LaNi4B (P6/mmm)

The starting structure is Materials Project mp-4634.

Method
VASP relaxed the atoms and the lattice in PBE, with PBE PAW potentials (B, Ni_pv, La), a 520 eV cutoff, Gaussian smearing of 0.1 eV and 6×6×4 k-points along the computed cell's own vectors. The spins are collinear and spin–orbit coupling is left out, so no moment has an orbital part. An atom's moment is the part within a sphere round it, so the atoms' moments needn't add up to the cell's.

Computing times, on virtual CPUs of a shared server
Method | k-points | Work | Runs | Total CPU time
PBE (VASP) | 6×6×4 | 1 cell of 12 atoms, relaxed | 6 | 15 h
A total includes any relaxation, mostly from another method's geometry, and further runs for band edges, spin states, other properties or references, whose cells and meshes can differ.

The PBE formation energy is against the pure elements, each relaxed by the same method, and has no fitted corrections. In a test on known compounds, such values lay typically 0.05 eV per atom from measured enthalpies, and over 0.18 in one case of ten. It doesn't show whether the crystal is stable against other compounds.

Results
Net spin moment of the 12-atom cell: PBE gives 0.00 μB
Formation energy: PBE gives −0.418 eV/atom
Volume: PBE gives 13.08 Å³ per atom

In PBE the state given has no atom with a moment of 0.1 μB or more, and no gap or one of under 0.1 eV. Its spins started with sizes of 1.5 μB on Ni. The crystal was first relaxed from a start with parallel spins, and two other patterns of signs were then tried at that geometry. Both ended with much the same moments as the first. An order that wasn't tried may lie lower. The relaxation kept the symmetry of the atoms and their starting spins. Any distortions of under 0.02 Å were then averaged out.

Structure
The crystal is hexagonal (P6/mmm). Its 12-atom cell in JSON:
{"lattice_angstrom": [[5.0888, 0.0, 0.0], [-2.5444, 4.4071, 0.0], [0.0, 0.0, 6.998]], "species": ["B", "B", "Ni", "Ni", "Ni", "Ni", "Ni", "Ni", "Ni", "Ni", "La", "La"], "fractional": [[0.6667, 0.3333, 0.5], [0.3333, 0.6667, 0.5], [0.3333, 0.6667, 0.0], [0.6667, 0.3333, 0.0], [0.5, 0.0, 0.2944], [0.5, 0.5, 0.2944], [0.0, 0.5, 0.2944], [0.5, 0.0, 0.7056], [0.5, 0.5, 0.7056], [0.0, 0.5, 0.7056], [0.0, 0.0, 0.5], [0.0, 0.0, 0.0]]}

Spin moments in μB, in the same order of atoms:
PBE: 0.00 0.00 0.00 0.00 0.00 0.00 0.00 0.00 0.00 0.00 0.00 0.00

Experiment
The measured lattice constant a is 5.2317 Å (Filinchuk and Yvon, 2005), while PBE gives 5.089 Å. The measured lattice constant c is 7.0356 Å (Filinchuk and Yvon, 2005), while PBE gives 6.998 Å.